Co2Ni2Cu (R3m)

The starting structure is that of Ni (Fm-3m), with 1/5 of the Ni replaced by Cu and 2/5 of the Ni replaced by Co in one ordered arrangement.

Quantum ESPRESSO relaxed the cell in LDA, with GBRV 1.5 ultrasoft LDA pseudopotentials, cutoffs of 45 Ry for the orbitals and 360 Ry for the density, and Gaussian smearing of 0.1 eV. That geometry also served for r2SCAN (VASP). A copy was also relaxed with the machine-learned potential PET-OMat-S.

Computing times, on virtual CPUs of a shared server
Method | k-points | One run
LDA (Quantum ESPRESSO) | 16×16×16 | 6.7 min on 16 CPUs
r2SCAN (VASP) | 16×16×16 | not given
PET-OMat-S | n/a | under 1 s on 1 CPU
One run is the wall time to compute the 5-atom cell from scratch, at fixed geometry with those k-points, plus any analysis of its bands, orbitals and charges, which differs between methods.

The density of states is a broadened average over interpolated bands, and can be 20% or more from the value at the Fermi level itself. The spins were started parallel, and another order may lie lower.

Property | LDA | PET-OMat-S | r2SCAN
Formation energy (eV/atom) | 0.041 | 0.037 | n/a
Spin moment per atom (μB) | 0.85 | n/a | 0.98
Volume per atom (Å³) | 10.18 | 10.99 | n/a
Bulk modulus (GPa) | n/a | 185 | n/a
Density of states at E_F (states/eV per atom) | 1.03 | n/a | 0.91

It has no band gap in LDA, and the states at the Fermi level are mainly Co d and Ni d.

At 0 K, PET-OMat-S finds no imaginary vibration in a supercell of 80 atoms. In LDA it is unstable against its elements.

data_Co2Ni2Cu
_symmetry_space_group_name_H-M 'R3m'
_symmetry_Int_Tables_number 160
_cell_length_a 2.425
_cell_length_b 2.425
_cell_length_c 29.984
_cell_angle_alpha 90
_cell_angle_beta 90
_cell_angle_gamma 120
loop_
_atom_site_label
_atom_site_fract_x
_atom_site_fract_y
_atom_site_fract_z
Co1 0 0 0.1985
Co2 0 0 0.4001
Ni1 0 0 0.0016
Ni2 0 0 0.7996
Cu1 0 0 0.6002